Monoclinic Ga3Al3Sb5P from first principles

Ga3Al3Sb5P was derived from InAlP2 (Cm; itself made from InP by substitution) by replacing In by Ga, then replacing 83.3% of the P by Sb in an ordered pattern.

Structure relaxed by PBEsol in the program VASP. Also run on that structure: r2SCAN (VASP) and PBE (GPAW). Relaxed separately: the machine-learned potential PET-OMAD-S.

Computing times, on virtual CPUs of a shared server
Method | k-points | One run
PBEsol (VASP) | 7×7×3 | not given
PBE (GPAW) | 7×7×3 | 6.5 min on 4 CPUs
r2SCAN (VASP) | 7×7×3 | not given
PET-OMAD-S | n/a | under 1 s on 1 CPU
One run is the wall time to compute the 12-atom cell from scratch, at fixed geometry with those k-points, plus any analysis of its bands, orbitals and charges, which differs between methods.

The formation energy's elemental references include orthorhombic P.

The crystal is monoclinic (Cm). Its primitive cell in POSCAR format:
Ga3Al3Sb5P
1.0
7.0564 -2.1324 0.0033
7.0564 2.1324 0.0033
-5.1269 0 10.9055
Al Sb P Ga
3 5 1 3
Direct
0.0032 0.0032 0.9957
0.0122 0.0122 0.5204
0.3355 0.3355 0.1659
0.5032 0.5032 0.3838
0.8302 0.8302 0.0314
0.4983 0.4983 0.8645
0.833 0.833 0.5493
0.1676 0.1676 0.21
0.1665 0.1665 0.7098
0.3169 0.3169 0.668
0.6694 0.6694 0.3373
0.664 0.664 0.8139

Property | Method and value
Band gap (eV) | PBEsol gives 0.31, r2SCAN gives 0.60, PBE gives 0.39
Formation energy (eV/atom) | PBEsol gives −0.139, PET-OMAD-S gives −0.146
Volume per atom (Å³) | PBEsol gives 27.35, PET-OMAD-S gives 27.20
Bulk modulus (GPa) | PET-OMAD-S gives 53
Harmonic-mean electron mass (m_e) | PBEsol gives 0.197
Harmonic-mean hole mass (m_e) | PBEsol gives 0.11

In PBEsol the gap is nearly direct; the valence edge is mainly Sb p.

At 0 K, PET-OMAD-S finds no imaginary vibration in a supercell of 48 atoms. Its PBEsol energy of mixing from GaAlP2 and GaAlSb2 in the Cm structure is +37 meV/atom.